Computed properties of RuIr3Si8 (C2/m)

RuIr3Si8 was modelled from RuCo3Si8 (C2/m; itself made from CoSi2 by substitution) by replacing Co by Ir.

How was it computed?
The geometry is from PBEsol (VASP, 450 eV cutoff) under symmetry constraints.

Computing times, on virtual CPUs of a shared server
Method | k-points | One run
PBEsol (VASP) | 9×9×5 | 2.9 min on 4 CPUs
rSCAN (VASP) | 9×9×5 | 6.4 min on 16 CPUs
One run is the wall time to compute the 12-atom cell from scratch, at fixed geometry with those k-points, plus any analysis of its bands, orbitals and charges, which differs between methods.

The density of states is a broadened average over interpolated bands, and can be 20% or more from the value at the Fermi level itself.

Where are the atoms?
The crystal is monoclinic (C2/m). Its primitive cell in POSCAR format:
RuIr3Si8
1.0
6.6539 -1.9954 0.0061
6.6539 1.9954 0.0061
-1.2038 0 6.8495
Si Ir Ru
8 3 1
Direct
0.1872 0.1872 0.0625
0.0616 0.0616 0.6847
0.6855 0.6855 0.5604
0.5622 0.5622 0.1911
0.9384 0.9384 0.3153
0.8128 0.8128 0.9375
0.4378 0.4378 0.8089
0.3145 0.3145 0.4396
0 0 0
0.7507 0.7507 0.2498
0.2493 0.2493 0.7502
0.5 0.5 0.5

What does the calculation predict?
Method | Formation energy (eV/atom) | Volume per atom (Å³) | Density of states within 0.4 eV of E_F (states/eV per atom)
PBEsol | −0.498 | 15.16 | 0.43

It has no band gap in PBEsol. The machine-learned potential SevenNet-l3i5 has no result, as it relaxes the parent to another structure.